HfTiSe4 (I41/amd)

This crystal was modelled from HfSiO4 (I41/amd) by replacing Si by Ti, then replacing O by Se.

How was it computed?
We optimised the atoms and lattice with plane-wave PBEsol in VASP, keeping the symmetry. We then ran the hybrid HSE06 (VASP) on the result. For comparison we relaxed it with the machine-learned potential MACE-MPA-0+D3(BJ).

Computing times, on virtual CPUs of a shared server
Method | k-points | One run
PBEsol (VASP) | 4×4×4 | 4.4 min on 2 CPUs
r2SCAN (VASP) | 4×4×4 | 3.4 min on 12 CPUs
HSE06 (VASP) | 3×3×3 | 13 min on 12 CPUs
MACE-MPA-0+D3(BJ) | n/a | under 1 s on 1 CPU
One run is the wall time to compute the 12-atom cell from scratch, at fixed geometry with those k-points, plus any analysis of its bands, orbitals and charges, which differs between methods.

The HSE06 k-mesh misses a band edge, which was reached by a step of 0.09 eV along the PBEsol bands. In PBEsol, the valence edge lies off the points of symmetry and was only roughly located, which at times puts the hole mass 10% or more off.

Where are the atoms?
The crystal is tetragonal (I41/amd). Its primitive cell in extended XYZ format, in Å:
12
Lattice="-4.4061 4.4061 3.8786 4.4061 -4.4061 3.8786 4.4061 4.4061 -3.8786" pbc="T T T"
Se 4.406 2.658 -1.536
Se 6.154 0 0.403
Se 2.658 0 0.403
Se 0 1.748 2.343
Se 2.658 4.406 1.536
Se 4.406 1.748 3.475
Se 4.406 -1.748 3.475
Se 1.748 0 5.415
Ti 4.406 0 1.939
Ti 0 0 3.879
Hf 0 0 0
Hf 0 4.406 1.939

What does the calculation predict?
Band gap (eV): PBEsol gives 0.76, HSE06 gives 1.54
Formation energy (eV/atom): PBEsol gives −0.907, MACE-MPA-0+D3(BJ) gives −0.859
Volume per atom (Å³): PBEsol gives 25.10, MACE-MPA-0+D3(BJ) gives 25.83
Harmonic-mean electron mass (m_e): PBEsol gives 0.666
Harmonic-mean hole mass (m_e): PBEsol gives 0.80
Highest TO phonon at Γ (cm⁻¹): PBEsol gives 366, MACE-MPA-0+D3(BJ) gives 296

In PBEsol the gap is indirect; the valence edge is mainly Se p; the conduction edge is mainly Ti d and Hf d.

What is known of its stability?
At 0 K, PBEsol finds it unstable, with imaginary vibration at the zone centre (down to 30i cm⁻¹).